Relaxed structures: In5GaAlN7

In In5GaAlN7, every Ga atom was replaced by B, Sb or Au. Each began in the structure of In5GaAlN7, and the atoms and the lattice relaxed within its symmetry.

In5BAlN7 (R3m), unstable to distortion according to a learned potential, relaxed in PBEsol (VASP):
{"group": "R3m", "cell": {"a": 3.128, "c": 54.218}, "sites": [["Al", "3a", 0, 0, 0.6397], ["B", "3a", 0, 0, 0.2161], ["In", "3a", 0, 0, 0.0706], ["In", "3a", 0, 0, 0.353], ["In", "3a", 0, 0, 0.5059], ["In", "3a", 0, 0, 0.7882], ["In", "3a", 0, 0, 0.9264], ["N", "3a", 0, 0, 0.147], ["N", "3a", 0, 0, 0.2863], ["N", "3a", 0, 0, 0.4294], ["N", "3a", 0, 0, 0.5664], ["N", "3a", 0, 0, 0.7118], ["N", "3a", 0, 0, 0.8659], ["N", "3a", 0, 0, 0.9933]]}

In5SbAlN7 (R3m), unstable to distortion according to a learned potential, relaxed in PBEsol (VASP):
{"group": "R3m", "cell": {"a": 3.257, "c": 56.431}, "sites": [["Al", "3a", 0, 0, 0.3559], ["In", "3a", 0, 0, 0.0666], ["In", "3a", 0, 0, 0.2161], ["In", "3a", 0, 0, 0.5016], ["In", "3a", 0, 0, 0.6451], ["In", "3a", 0, 0, 0.9306], ["N", "3a", 0, 0, 0.0035], ["N", "3a", 0, 0, 0.1441], ["N", "3a", 0, 0, 0.2879], ["N", "3a", 0, 0, 0.424], ["N", "3a", 0, 0, 0.5733], ["N", "3a", 0, 0, 0.7086], ["N", "3a", 0, 0, 0.8586], ["Sb", "3a", 0, 0, 0.7841]]}

In5AuAlN7 (R3m), unstable to distortion according to a learned potential, relaxed in PBEsol (VASP):
{"group": "R3m", "cell": {"a": 3.221, "c": 55.751}, "sites": [["Al", "3a", 0, 0, 0.6428], ["Au", "3a", 0, 0, 0.216], ["In", "3a", 0, 0, 0.0697], ["In", "3a", 0, 0, 0.3543], ["In", "3a", 0, 0, 0.5006], ["In", "3a", 0, 0, 0.7851], ["In", "3a", 0, 0, 0.9313], ["N", "3a", 0, 0, 0.1428], ["N", "3a", 0, 0, 0.2902], ["N", "3a", 0, 0, 0.4275], ["N", "3a", 0, 0, 0.5733], ["N", "3a", 0, 0, 0.712], ["N", "3a", 0, 0, 0.8586], ["N", "3a", 0, 0, 0.9958]]}

In5AuAlN7 (R3m), held on the lattice of In5GaAlN7, relaxed in r2SCAN (VASP):
{"group": "R3m", "cell": {"a": 3.191, "c": 55.097}, "sites": [["Al", "3a", 0, 0, 0.3571], ["Au", "3a", 0, 0, 0.784], ["In", "3a", 0, 0, 0.0685], ["In", "3a", 0, 0, 0.215], ["In", "3a", 0, 0, 0.4995], ["In", "3a", 0, 0, 0.6457], ["In", "3a", 0, 0, 0.9303], ["N", "3a", 0, 0, 0.0042], ["N", "3a", 0, 0, 0.1422], ["N", "3a", 0, 0, 0.288], ["N", "3a", 0, 0, 0.4258], ["N", "3a", 0, 0, 0.5727], ["N", "3a", 0, 0, 0.7097], ["N", "3a", 0, 0, 0.8573]]}

In5AuAlN7 (R3m), held on the lattice of In5GaAlN7, relaxed in PBEsol (VASP):
{"group": "R3m", "cell": {"a": 3.186, "c": 54.987}, "sites": [["Al", "3a", 0, 0, 0.6428], ["Au", "3a", 0, 0, 0.216], ["In", "3a", 0, 0, 0.0697], ["In", "3a", 0, 0, 0.3542], ["In", "3a", 0, 0, 0.5007], ["In", "3a", 0, 0, 0.7851], ["In", "3a", 0, 0, 0.9313], ["N", "3a", 0, 0, 0.1428], ["N", "3a", 0, 0, 0.2902], ["N", "3a", 0, 0, 0.4274], ["N", "3a", 0, 0, 0.5734], ["N", "3a", 0, 0, 0.712], ["N", "3a", 0, 0, 0.8586], ["N", "3a", 0, 0, 0.9957]]}
